Computed properties of ScTaSnAs (Pmmn)

ScTaSnAs was modelled from ScTaInAs (Pmn21; itself made from ZrSi by substitution) by replacing In by Zn, then replacing Zn by Sn.

r2SCAN: meta-GGA DFT (VASP), gave the structure
PBEsol: plane-wave DFT (VASP), relaxed for itself
PET-OMAD-S: machine-learned potential, relaxed for itself
LDA: plane-wave DFT (GPAW), at the r2SCAN geometry

Computing times, on virtual CPUs of a shared Intel Xeon server
Method | k-points | One run
r2SCAN (VASP) | 11×5×7 | not given
PBEsol (VASP) | 11×5×7 | not given
LDA (GPAW) | 11×5×7 | 4.3 min on 4 CPUs
PET-OMAD-S | n/a | under 1 s on 1 CPU
One run is the wall time to compute the 8-atom cell from scratch, at fixed geometry with those k-points, plus any analysis of its bands, orbitals and charges, which differs between methods.

A machine-learned potential finds that this structure, once disturbed, distorts and gains at least 102 meV per atom. The density of states is a broadened average over interpolated bands, and can be 20% or more from the value at the Fermi level itself.

The crystal is orthorhombic (Pmmn). Its primitive cell in POSCAR format:
ScTaSnAs
1.0
3.565 0 0
0 8.4852 0
0 0 5.5925
Sc As Sn Ta
2 2 2 2
Direct
0.5 0.8705 0.75
0 0.1295 0.25
0.5 0.8992 0.25
0 0.1008 0.75
0 0.5818 0.75
0.5 0.4182 0.25
0 0.6918 0.25
0.5 0.3082 0.75

At 0 K, PET-OMAD-S finds it unstable, with imaginary vibration at the zone centre (down to 70i cm⁻¹).

Formation energy (eV/atom): r2SCAN gives −0.452, PBEsol gives −0.426, PET-OMAD-S gives −0.461
Volume per atom (Å³): r2SCAN gives 21.15, PBEsol gives 20.41, PET-OMAD-S gives 20.48
Density of states at E_F (states/eV per atom): r2SCAN gives 0.61, PBEsol gives 0.59, LDA gives 0.67

It has no band gap in r2SCAN.